Relaxed structures: FeTaO4

One point defect at a time was put into FeTaO4: Ta vacancy; O interstitial. The perfect cell has 36 atoms. Its lattice was held, and the atoms relaxed.

A neutral Ta vacancy in FeTaO4 (P21/c), 36-atom cell, spin-polarized, relaxed in PBE (VASP):
{"group": "P-1", "cell": {"a": 7.357, "b": 7.364, "c": 7.716, "alpha": 86.02, "beta": 85.91, "gamma": 80.05}, "sites": [["Fe", "1a", 0, 0, 0], ["Fe", "1c", 0, 0.5, 0], ["Fe", "2i", 0.336, 0.3337, 0.3239], ["Fe", "2i", 0.3368, 0.7938, 0.3198], ["O", "2i", 0.0525, 0.2245, 0.9061], ["O", "2i", 0.0732, 0.3912, 0.2277], ["O", "2i", 0.0768, 0.7768, 0.4381], ["O", "2i", 0.1237, 0.9162, 0.7633], ["O", "2i", 0.2219, 0.4137, 0.5615], ["O", "2i", 0.2286, 0.5402, 0.9041], ["O", "2i", 0.2606, 0.9254, 0.1051], ["O", "2i", 0.2854, 0.0939, 0.4336], ["O", "2i", 0.3755, 0.5562, 0.2554], ["O", "2i", 0.4013, 0.7235, 0.5488], ["O", "2i", 0.4112, 0.1359, 0.7777], ["O", "2i", 0.443, 0.2241, 0.1354], ["Ta", "1d", 0.5, 0, 0], ["Ta", "2i", 0.17, 0.1636, 0.6541], ["Ta", "2i", 0.178, 0.6567, 0.6818]]}

A neutral O interstitial in FeTaO4 (P21/c), 36-atom cell, spin-polarized, relaxed in PBE (VASP):
37
Lattice="5.6212 4.7443 -0.1266 2.2232 -4.7443 -5.1746 -3.398 4.7443 -5.048" pbc="T T T"
O 3.623 4.528 -9.872
Ta 2.469 1.227 -9.005
Fe 5.245 3.595 -8.963
O 4.102 2.094 -8.358
O -1.549 2.105 -8.153
O 1.31 2.607 -8.187
O 2.531 0.206 -7.276
O 2.485 5.016 -7.295
O -0.274 4.472 -7.171
O -0.262 -0.264 -7.136
Fe 4.257 1.135 -6.581
Fe -1.346 1.176 -6.478
Ta 1.478 -1.248 -6.39
Ta 1.484 3.534 -6.4
O 3.074 2.67 -5.955
O 5.822 2.143 -5.734
O 2.994 7.387 -5.741
O 2.914 -2.166 -5.568
O 0.201 2.187 -5.631
O 0.198 6.864 -5.582
O 1.334 -0.245 -4.695
O 4.237 0.25 -4.703
O 1.44 4.545 -4.698
O 4.32 5.112 -4.737
O -1.348 4.932 -4.465
Ta 5.765 1.147 -4.017
Fe 3.201 3.854 -3.913
Fe 2.957 -1.238 -3.785
Ta 0.296 1.264 -3.846
O 2.198 2.065 -3.828
O 4.717 2.633 -3.154
O -0.96 2.594 -3
O 1.587 2.304 -2.516
O 0.282 0.168 -2.145
O 3.184 4.543 -2.129
Ta 4.834 3.46 -1.353
Fe 1.931 0.849 -1.189
